Computed properties of Cs2VOF5 (I4mm)

The starting structure is a calculated one from the Alexandria database (agm002304880).

How was it computed?
The geometry is from r2SCAN (our DFT code, 500 eV cutoff) under symmetry constraints. Single-point runs followed with the hybrid HSE06 (VASP) and the hybrid DD-RSH-CAM+SOC (our DFT code). Values from PBEsol (our DFT code) follow a separate relaxation.

Computing times, on virtual CPUs of a shared AMD EPYC server
Method | k-points | One run
r2SCAN (our DFT code) | 5×5×5 | 37 s on 1 CPU
PBEsol (our DFT code) | 5×5×5 | 22 s on 1 CPU
r2SCAN+D3(BJ)-ATM (our DFT code) | 5×5×5 | 16 s on 1 CPU
HLE17 (VASP) | 5×5×5 | not given
HSE06 (VASP) | 3×3×3 | not given
DD-RSH-CAM+SOC (our DFT code) | 3×3×3 | 3.9 min on 2 CPUs
HSE06+BSE (VASP) | 5×5×5 | not given
PBEsol+DMFT (w2dynamics) | 8×8×8 | not given
One run is the wall time to compute the 9-atom cell from scratch, at fixed geometry with those k-points, plus any analysis of its bands, orbitals and charges, which differs between methods. One run of DD-RSH-CAM+SOC (our DFT code) leaves out the run for its permittivity. The time of a method with +BSE in its name includes its semilocal bands and screening, but not the run whose gap it borrows. DMFT's k-points and times are for primitive cells, which can have fewer atoms, and one run covers its bands and all the iterations of its loop.

DD-RSH-CAM is a range-separated dielectric-dependent hybrid on PBE, with full exact exchange at short range and a share 1/ε∞ at long range. Its range is here the published mean, and isn't fitted. By the cell's electronic permittivity in r2SCAN, 1/ε∞ is 44.1%.

What does the calculation predict?
Property | Method and value
Band gap (eV) | r2SCAN gives 3.32, HSE06 gives 4.93, PBEsol gives 2.98, DD-RSH-CAM+SOC gives 8.68
Formation energy (eV/atom) | r2SCAN gives −3.080, PBEsol gives −2.869
Volume per atom (Å³) | r2SCAN gives 20.15, PBEsol gives 19.83
Mean static permittivity | r2SCAN gives 5.9, PBEsol gives 7.1
Bulk modulus (GPa) | PBEsol gives 17
Mean electronic permittivity | r2SCAN gives 2.27, PBEsol gives 2.39
Shear modulus (GPa) | PBEsol gives 6

In r2SCAN the valence edge is mainly F p; the conduction edge is mainly V d. The machine-learned potential MACE-MPA-0 disagrees on the volume per atom, giving 22.94 Å³. Dynamical mean-field theory (PBEsol+DMFT in w2dynamics; U = 5.8 eV and J = 0.64 eV on V d; a static U of 12 eV on F p and 8 eV on O p) describes the paramagnet at 600 K. Such results depend on U and J, and a gap is typically 0.6 eV off. The paramagnet is an insulator, whose states are 13% V d just below the gap and 88% just above. It has a gap of about 2.9 eV and no large unscreened d moment. Excitons were added by the Bethe-Salpeter equation (HSE06+BSE, in VASP), on r2SCAN bands moved rigidly to the gap of HSE06. In tests, such excitons' binding energies lay 10 to 90% above those of published calculations. The ions are held still. In a polar crystal their screening weakens the real binding, at times severalfold if it is well under 1 eV. HSE06's gap is often 1 to 3 eV too narrow in a wide-gap crystal, and about 1 eV in a thin film, which puts the excitons too low by as much, and an index up to 15% too high. In HSE06+BSE, the lowest direct exciton's binding energy is 3.99 eV and the lowest bright exciton's energy is 2.66 eV. The binding energy counts from the smallest direct gap, and that exciton is dark or weak.

What is known of its stability?
At 0 K, r2SCAN finds no imaginary vibration at the zone centre.

Where are the atoms?
The crystal is tetragonal (I4mm). Its primitive cell in extended XYZ format, in Å:
9
Lattice="-3.1384 3.1384 4.6039 3.1384 -3.1384 4.6039 3.1384 3.1384 -4.6039" pbc="T T T"
O 0 0 0.598
F 0 0 4.186
F 1.294 1.294 2.39
F -1.294 1.294 2.39
F 1.844 1.844 -2.214
F 1.294 -1.294 2.39
V 0 0 2.212
Cs 0 3.138 0.006
Cs 3.138 0 0.006

V has 5 F at 1.84 to 1.97 and 1 O at 1.61 Å.